Triclinic Li7Nb12N24 from first principles

This crystal was modelled from Li7Nb12O24 (P-1) by replacing O by N.

Method
PBEsol: plane-wave DFT (our DFT code), gave the structure
HSE06: hybrid DFT (our DFT code), relaxed for itself

Computing times, on virtual CPUs of a shared AMD EPYC server
Method | k-points | One run
PBEsol (our DFT code) | 7×4×3 | 2.3 min on 2 CPUs
r2SCAN (our DFT code) | 7×4×3 | 2.5 min on 4 CPUs
HSE06 (our DFT code) | 7×4×3 | 95 s on 16 CPUs
One run is the wall time to compute the 43-atom cell from scratch, at fixed geometry with those k-points, plus any analysis of its bands, orbitals and charges, which differs between methods.

An atom moved by 0.9 Å as the cell relaxed, so its bonds may not be those that it was built with. HSE06 tends to make a metal's bands too wide and its moments too large, so a GGA is often nearer to measurement. The density of states is a broadened average over interpolated bands, and can be 20% or more from the value at the Fermi level itself.

Structure
data_Li7Nb12N24
_symmetry_space_group_name_H-M 'P-1'
_symmetry_Int_Tables_number 2
_cell_length_a 5.26
_cell_length_b 9.246
_cell_length_c 10.691
_cell_angle_alpha 96.08
_cell_angle_beta 99.75
_cell_angle_gamma 90.29
loop_
_atom_site_label
_atom_site_fract_x
_atom_site_fract_y
_atom_site_fract_z
Li1 0.6043 0.6287 0.0036
Li2 0.0095 0.3273 0.4856
Li3 0 0 0.5
Li4 0.3135 0.0879 0.0076
N1 0.6658 0.4603 0.1398
N2 0.2362 0.5244 0.6288
N3 0.2155 0.6236 0.1703
N4 0.2122 0.6375 0.3118
N5 0.1681 0.2796 0.1162
N6 0.2275 0.3082 0.3449
N7 0.3367 0.2077 0.8508
N8 0.2368 0.1847 0.6235
N9 0.7472 0.1494 0.3732
N10 0.6544 0.1131 0.1458
N11 0.1611 0.955 0.1236
N12 0.7772 0.0197 0.6518
Nb1 0.0213 0.4464 0.2107
Nb2 0.5469 0.3005 0.2805
Nb3 0.4123 0.3638 0.7113
Nb4 0.0218 0.1288 0.213
Nb5 0.0239 0.8088 0.2173
Nb6 0.4514 0.0284 0.7134

Properties
Method | Formation energy (eV/atom) | Volume per atom (Å³) | Bulk modulus (GPa) | Density of states within 0.4 eV of E_F (states/eV per atom)
PBEsol | −0.597 | 11.85 | 91 | 0.17
HSE06 | −0.518 | 12.08 | n/a | 0.11

It has no band gap in PBEsol, and the states at the Fermi level are mainly N p. It has none in HSE06 either. In VASP, PBEsol gives a formation energy of −0.647 eV/atom. Local-orbital PBEsol in the program SIESTA disagrees on the formation energy, giving −0.834 eV/atom. The machine-learned potential MACE-MPA-0 has no result, as it relaxes the crystal to another structure.

Stability
At 0 K, PBEsol finds no imaginary vibration at the zone centre.